Relaxed structures: Cu2InAlO4

In Cu2InAlO4, one Al atom in 4 was replaced by Zn or Ge. All runs used one cell of 32 atoms, in which the atoms and the lattice relaxed.

Cu2InAlO4 (P-1), relaxed in PBE (VASP):
{"group": "P-1", "cell": {"a": 3.097, "b": 5.49, "c": 6.027, "alpha": 82.04, "beta": 75.12, "gamma": 90.0}, "sites": [["Al", "1c", 0, 0.5, 0], ["Cu", "2i", 0.2521, 0.2869, 0.4963], ["In", "1d", 0.5, 0, 0], ["O", "2i", 0.0894, 0.2313, 0.8211], ["O", "2i", 0.4137, 0.3325, 0.173]]}

Zn substituting for Al in Cu2InAlO4 (P-1), 1 in 4, relaxed in PBE (VASP):
{"group": "P-1", "cell": {"a": 7.507, "b": 7.57, "c": 8.364, "alpha": 75.84, "beta": 66.32, "gamma": 67.37}, "sites": [["Al", "1d", 0.5, 0, 0], ["Al", "2i", 0.2534, 0.2464, 0.7535], ["Cu", "2i", 0.0701, 0.9293, 0.284], ["Cu", "2i", 0.1707, 0.835, 0.9533], ["Cu", "2i", 0.3369, 0.6608, 0.5555], ["Cu", "2i", 0.426, 0.5806, 0.1983], ["In", "2i", 0.124, 0.3775, 0.1246], ["In", "2i", 0.3728, 0.1239, 0.3777], ["O", "2i", 0.0034, 0.3136, 0.9555], ["O", "2i", 0.1178, 0.2001, 0.6208], ["O", "2i", 0.1647, 0.5155, 0.6651], ["O", "2i", 0.2521, 0.0685, 0.2021], ["O", "2i", 0.2633, 0.4232, 0.284], ["O", "2i", 0.3541, 0.9739, 0.8586], ["O", "2i", 0.4027, 0.2692, 0.8964], ["O", "2i", 0.4993, 0.1819, 0.5491], ["Zn", "1g", 0, 0.5, 0.5]]}

Ge substituting for Al in Cu2InAlO4 (P-1), 1 in 4, relaxed in PBE (VASP):
{"group": "P-1", "cell": {"a": 7.497, "b": 7.636, "c": 8.338, "alpha": 75.06, "beta": 67.04, "gamma": 66.88}, "sites": [["Al", "1d", 0.5, 0, 0], ["Al", "2i", 0.2519, 0.2464, 0.7533], ["Cu", "2i", 0.0827, 0.9166, 0.2921], ["Cu", "2i", 0.1682, 0.8344, 0.9586], ["Cu", "2i", 0.3347, 0.6647, 0.5418], ["Cu", "2i", 0.4212, 0.5857, 0.2056], ["Ge", "1g", 0, 0.5, 0.5], ["In", "2i", 0.1256, 0.3732, 0.1224], ["In", "2i", 0.3787, 0.1224, 0.3731], ["O", "2i", 0.0043, 0.3178, 0.9482], ["O", "2i", 0.0997, 0.2249, 0.6061], ["O", "2i", 0.1502, 0.5249, 0.6437], ["O", "2i", 0.2491, 0.4328, 0.2962], ["O", "2i", 0.2555, 0.0674, 0.2006], ["O", "2i", 0.3488, 0.9767, 0.8577], ["O", "2i", 0.3995, 0.2717, 0.8934], ["O", "2i", 0.4919, 0.1844, 0.5501]]}
